Relaxed structures: MoAsI

One point defect at a time was put into MoAsI: I-on-As antisite; I-on-Mo antisite; Mo-on-I antisite. The perfect cell has 24 atoms. Its lattice was held, and the atoms relaxed.

MoAsI (P63mc), relaxed in rev-vdW-DF2 (VASP):
{"group": "P6_3mc", "cell": {"a": 3.429, "c": 13.062}, "sites": [["As", "2b", "1/3", "2/3", 0.3832], ["I", "2b", "1/3", "2/3", 0.1094], ["Mo", "2b", "1/3", "2/3", 0.7574]]}

A neutral I-on-As antisite in MoAsI (P63mc), 24-atom cell, relaxed in rev-vdW-DF2 (VASP):
{"group": "P3m1", "cell": {"a": 6.859, "c": 13.062}, "sites": [["As", "1c", "2/3", "1/3", 0.8854], ["As", "3d", 0.1666, 0.3332, 0.8851], ["As", "3d", 0.504, 0.008, 0.3837], ["I", "1a", 0, 0, 0.1249], ["I", "1a", 0, 0, 0.383], ["I", "1c", "2/3", "1/3", 0.6113], ["I", "3d", 0.1678, 0.3357, 0.6131], ["I", "3d", 0.5017, 0.0034, 0.0972], ["Mo", "1a", 0, 0, 0.7601], ["Mo", "1c", "2/3", "1/3", 0.2499], ["Mo", "3d", 0.1874, 0.3747, 0.2561], ["Mo", "3d", 0.5007, 0.0015, 0.7597]]}

A neutral I-on-Mo antisite in MoAsI (P63mc), 24-atom cell, relaxed in rev-vdW-DF2 (VASP):
24
Lattice="3.4295 -5.94 0 -6.859 0 0 0 0 -13.0624" pbc="T T T"
As 0.719 -2.398 -11.948
As 1.564 -4.766 -11.578
As -3.667 -1.946 -11.578
As -1.828 -4.888 -11.328
I -1.207 -1.286 -10.289
Mo -3.743 -3.782 -9.834
Mo 0.099 -3.672 -9.79
Mo -5.348 -1.225 -9.79
I -1.841 -4.881 -8.174
I 1.595 -4.933 -7.834
I -3.507 -1.89 -7.834
I 0.005 -1.986 -7.449
As -0.031 -3.973 -4.955
As -3.48 -3.934 -5.011
As -5.151 -0.962 -4.955
As -1.749 -0.974 -4.948
Mo -1.805 -4.902 -3.346
Mo 1.725 -4.936 -3.333
Mo -3.439 -2.001 -3.333
Mo -0.024 -1.969 -3.344
I -0.05 -3.982 -1.498
I -5.153 -0.941 -1.498
I -1.72 -0.99 -1.399
I -3.464 -3.943 -1.338

A neutral Mo-on-I antisite in MoAsI (P63mc), 24-atom cell, relaxed in rev-vdW-DF2 (VASP):
{"group": "P3m1", "cell": {"a": 6.859, "c": 13.062}, "sites": [["As", "1a", 0, 0, 0.8862], ["As", "1b", "1/3", "2/3", 0.3858], ["As", "3d", 0.0061, 0.5031, 0.8785], ["As", "3d", 0.3217, 0.1608, 0.3866], ["I", "1b", "1/3", "2/3", 0.1152], ["I", "3d", 0.0016, 0.5008, 0.6057], ["I", "3d", 0.3354, 0.1677, 0.1107], ["Mo", "1a", 0, 0, 0.254], ["Mo", "1a", 0, 0, 0.6235], ["Mo", "1b", "1/3", "2/3", 0.7558], ["Mo", "3d", 0.314, 0.157, 0.7509], ["Mo", "3d", 0.5013, 0.0027, 0.2607]]}
